Relaxed structures: In5GaP6

One point defect at a time was put into In5GaP6: In vacancy (site 3 of 5); In interstitial. The perfect cell has 36 atoms. Its lattice was held, and the atoms relaxed.

In5GaP6 (P3m1), relaxed in PBEsol (VASP):
{"group": "P3m1", "cell": {"a": 4.106, "c": 20.136}, "sites": [["Ga", "1a", 0, 0, 0.4996], ["In", "1a", 0, 0, 0.9999], ["In", "1b", "1/3", "2/3", 0.1696], ["In", "1b", "1/3", "2/3", 0.6603], ["In", "1c", "2/3", "1/3", 0.3393], ["In", "1c", "2/3", "1/3", 0.8302], ["P", "1a", 0, 0, 0.3827], ["P", "1a", 0, 0, 0.8738], ["P", "1b", "1/3", "2/3", 0.0436], ["P", "1b", "1/3", "2/3", 0.5337], ["P", "1c", "2/3", "1/3", 0.2133], ["P", "1c", "2/3", "1/3", 0.7041]]}

A neutral In vacancy (site 3 of 5) in In5GaP6 (P3m1), 36-atom cell, relaxed in PBEsol (VASP):
{"group": "P31m", "cell": {"a": 7.113, "c": 20.136}, "sites": [["Ga", "3c", 0, 0.3277, 0.4949], ["In", "1a", 0, 0, 0.8307], ["In", "2b", "1/3", "2/3", 0.3357], ["In", "2b", "1/3", "2/3", 0.8304], ["In", "3c", 0, 0.3343, 0.0029], ["In", "3c", 0, 0.6666, 0.6581], ["In", "3c", 0, 0.6697, 0.1766], ["P", "1a", 0, 0, 0.4569], ["P", "1a", 0, 0, 0.958], ["P", "2b", "1/3", "2/3", 0.4637], ["P", "2b", "1/3", "2/3", 0.9573], ["P", "3c", 0, 0.332, 0.6139], ["P", "3c", 0, 0.3349, 0.1295], ["P", "3c", 0, 0.6666, 0.7855], ["P", "3c", 0, 0.7059, 0.3022]]}

A neutral In interstitial in In5GaP6 (P3m1), 36-atom cell, spin-polarized, relaxed in PBEsol (VASP):
37
Lattice="0 7.1126 0 -6.1597 -3.5563 0 0 0 20.1361" pbc="T T T"
In -4.151 0.025 0.013
In -0.045 0.026 0.019
In -2.097 3.583 0.013
P -4.149 0.022 2.538
P -0.04 0.023 2.541
P -2.094 3.582 2.538
In -2.094 -1.16 3.367
In -4.145 2.393 3.378
In -0.043 2.393 3.367
P -2.094 -1.148 5.905
P -4.182 2.414 5.943
P -0.053 2.387 5.905
In -4.144 -2.247 6.808
In -2.068 1.194 6.793
In -0.126 4.713 6.808
Ga -4.245 2.451 8.541
P -4.047 -2.281 9.408
P -2.248 1.298 9.385
P -0.048 4.645 9.408
Ga -4.157 -0.006 10.188
In -0.137 0.079 10.198
Ga -2.073 3.603 10.188
P -4.164 0.035 12.533
P -2.112 3.588 12.533
P -0.054 0.031 12.691
In -2.135 -1.167 13.429
In -4.137 2.388 13.424
In -0.057 2.433 13.429
P -2.117 -1.16 15.946
P -4.152 2.397 15.943
P -0.054 2.413 15.946
In -4.167 -2.346 16.789
In -2.104 1.215 16.789
In -0.052 4.782 16.789
P -4.154 -2.347 19.311
P -2.096 1.21 19.311
P -0.044 4.771 19.311
